Relaxed structures: Al2PAs

In Al2PAs, every P atom was replaced by N or Sb. Each began in the structure of Al2PAs, and the atoms and the lattice relaxed within its symmetry.

Al2PAs (R-3m), relaxed in SOGGA (VASP):
{"group": "R-3m", "cell": {"a": 3.923, "c": 39.975}, "sites": [["Al", "6c", 0, 0, 0.0324], ["Al", "6c", 0, 0, 0.4675], ["As", "6c", 0, 0, 0.2781], ["P", "6c", 0, 0, 0.2195]]}

Al2PAs (R-3m), relaxed in PBE0 (VASP):
{"group": "R-3m", "cell": {"a": 3.932, "c": 39.981}, "sites": [["Al", "6c", 0, 0, 0.0324], ["Al", "6c", 0, 0, 0.4675], ["As", "6c", 0, 0, 0.278], ["P", "6c", 0, 0, 0.2198]]}

Al2NAs (R-3m), unstable to distortion according to a learned potential, relaxed in r2SCAN (VASP):
{"group": "R-3m", "cell": {"a": 3.015, "c": 46.901}, "sites": [["Al", "6c", 0, 0, 0.0288], ["Al", "6c", 0, 0, 0.4717], ["As", "6c", 0, 0, 0.2522], ["N", "6c", 0, 0, 0.2106]]}

Al2NAs (R-3m), unstable to distortion according to a learned potential, relaxed in PBEsol (VASP):
{"group": "R-3m", "cell": {"a": 3.011, "c": 46.727}, "sites": [["Al", "6c", 0, 0, 0.0288], ["Al", "6c", 0, 0, 0.4715], ["As", "6c", 0, 0, 0.2529], ["N", "6c", 0, 0, 0.211]]}

Al2NAs (R-3m), unstable to distortion according to a learned potential, relaxed in SOGGA (VASP):
{"group": "R-3m", "cell": {"a": 2.996, "c": 46.567}, "sites": [["Al", "6c", 0, 0, 0.0288], ["Al", "6c", 0, 0, 0.4715], ["As", "6c", 0, 0, 0.2532], ["N", "6c", 0, 0, 0.2114]]}

Al2SbAs (R-3m), relaxed in r2SCAN (VASP):
{"group": "R-3m", "cell": {"a": 4.212, "c": 42.111}, "sites": [["Al", "6c", 0, 0, 0.0308], ["Al", "6c", 0, 0, 0.4693], ["As", "6c", 0, 0, 0.284], ["Sb", "6c", 0, 0, 0.2209]]}

Al2SbAs (R-3m), relaxed in PBEsol (VASP):
{"group": "R-3m", "cell": {"a": 4.204, "c": 42.07}, "sites": [["Al", "6c", 0, 0, 0.0308], ["Al", "6c", 0, 0, 0.4693], ["As", "6c", 0, 0, 0.2841], ["Sb", "6c", 0, 0, 0.221]]}

Al2SbAs (R-3m), relaxed in SOGGA (VASP):
{"group": "R-3m", "cell": {"a": 4.189, "c": 41.984}, "sites": [["Al", "6c", 0, 0, 0.0308], ["Al", "6c", 0, 0, 0.4693], ["As", "6c", 0, 0, 0.2841], ["Sb", "6c", 0, 0, 0.2212]]}

Al2SbAs (R-3m), relaxed in PBE0 (VASP):
{"group": "R-3m", "cell": {"a": 4.198, "c": 42.059}, "sites": [["Al", "6c", 0, 0, 0.0308], ["Al", "6c", 0, 0, 0.4693], ["As", "6c", 0, 0, 0.2836], ["Sb", "6c", 0, 0, 0.2211]]}
